Orthorhombic TbNi5Ga from first principles

The starting structure is that of PrCu5Sn (Pnma), with Pr replaced by Tb, Cu replaced by Ni, and Sn replaced by Ga.

VASP relaxed the atoms and the lattice in PBE, with PBE PAW potentials (Ni_pv, Ga_d, Tb_3), a 520 eV cutoff, Gaussian smearing of 0.1 eV and 4×6×3 k-points along the computed cell's own vectors. The spins are collinear and spin–orbit coupling is left out, so no moment has an orbital part. An atom's moment is the part within a sphere round it, so the atoms' moments needn't add up to the cell's.

Computing times, on virtual CPUs of a shared server
Method | k-points | Work | Runs | Total CPU time
PBE (VASP) | 4×6×3 | 1 cell of 28 atoms, relaxed | 2 | 5.1 h
A total includes any relaxation, mostly from another method's geometry, and further runs for band edges, spin states, other properties or references, whose cells and meshes can differ.

The 4f electrons of Tb are frozen in the core, as in Tb³⁺, so no computed moment includes theirs. By Hund's rules the free ion has 9 μB, from spin and orbit together, and a crystal's field can lower that. The PBE formation energy is against the pure elements, each relaxed by the same method, and has no fitted corrections. In a test on known compounds, such values lay typically 0.05 eV per atom from measured enthalpies, and over 0.18 in one case of ten. It doesn't show whether the crystal is stable against other compounds.

The crystal is orthorhombic, Pnma (No. 62), with a = 7.862 Å, b = 4.819 Å, c = 9.949 Å. These and the sites are of the conventional cell, and the computed one has 28 atoms.

Element | Site | Position | Spin moment in PBE, without the 4f electrons of Tb (μB)
Ni | 4c | 0.1858, 3/4, 0.2483 | 0.00
Ni | 8d | 0.4341, 0.0049, 0.1939 | 0.00
Ni | 4c | 0.0953, 3/4, 0.4825 | 0.00
Ni | 4c | 0.0549, 1/4, 0.9065 | 0.00
Ga | 4c | 0.1427, 1/4, 0.1417 | 0.00
Tb | 4c | 0.2537, 1/4, 0.4408 | 0.00

Net spin moment of the 28-atom cell, without the 4f electrons of Tb: PBE gives 0.01 μB
Formation energy: PBE gives −0.392 eV/atom
Volume: PBE gives 13.46 Å³ per atom

In PBE the state given has no atom with a moment of 0.1 μB or more, and no gap or one of under 0.1 eV. Its spins started with sizes of 1.5 μB on Ni. The crystal was relaxed from a start with parallel spins. No antiparallel start was tried, and one might keep its moments. The relaxation kept the symmetry of the atoms and their starting spins. Any distortions of under 0.02 Å were then averaged out.